Relaxed structures: C4H8N12O6

In C4H8N12O6, every O atom was replaced by S, Se or Te. Each began in the structure of C4H8N12O6, and the atoms and the lattice relaxed within its symmetry.

C4H8N12O6 (P21/c), relaxed in rVV10:
{"group": "P2_1/c", "cell": {"a": 7.299, "b": 8.836, "c": 10.139, "beta": 117.69}, "sites": [["C", "4e", 0.2828, 0.6784, 0.6229], ["C", "4e", 0.4803, 0.7107, 0.0331], ["H", "4e", 0.0895, 0.5964, 0.7034], ["H", "4e", 0.1981, 0.5986, 0.1672], ["H", "4e", 0.207, 0.0395, 0.1394], ["H", "4e", 0.4159, 0.1976, 0.5157], ["N", "4e", 0.1037, 0.2049, 0.6788], ["N", "4e", 0.1876, 0.5727, 0.6589], ["N", "4e", 0.2792, 0.6693, 0.1311], ["N", "4e", 0.4005, 0.601, 0.0752], ["N", "4e", 0.4148, 0.6497, 0.562], ["N", "4e", 0.4457, 0.5033, 0.5333], ["O", "4e", 0.0138, 0.7013, 0.3032], ["O", "4e", 0.1058, 0.0675, 0.72], ["O", "4e", 0.2189, 0.2471, 0.6225]]}
